Relaxed structures: CoCl2

Biaxial strain was applied to a sheet of CoCl2 in its plane. Positive strain is tensile. Only the atoms relaxed in the strained cells.

A sheet of CoCl2, spin-polarized, relaxed in PBE:
3
Lattice="3.5506 0 0 -1.7753 3.075 0 0 0 15.6813" pbc="T T F"
Cl 1.775 1.025 6.516
Co 0 0 7.841
Cl 0 2.05 9.165

A sheet of CoCl2, +1.2% biaxial strain in its plane, spin-polarized, relaxed in PBE:
3
Lattice="3.5929 0 0 -1.7965 3.1115 0 0 0 15.6813" pbc="T T F"
Cl 1.796 1.037 6.534
Co 0 0 7.841
Cl 0 2.074 9.147

A sheet of CoCl2, +2.4% biaxial strain in its plane, spin-polarized, relaxed in PBE:
3
Lattice="3.6355 0 0 -1.8178 3.1484 0 0 0 15.6813" pbc="T T F"
Cl 1.818 1.049 6.553
Co 0 0 7.841
Cl 0 2.099 9.128

A sheet of CoCl2, +3.6% biaxial strain in its plane, spin-polarized, relaxed in PBE:
3
Lattice="3.6781 0 0 -1.8391 3.1853 0 0 0 15.6813" pbc="T T F"
Cl 1.839 1.062 6.571
Co 0 0 7.841
Cl 0 2.124 9.11
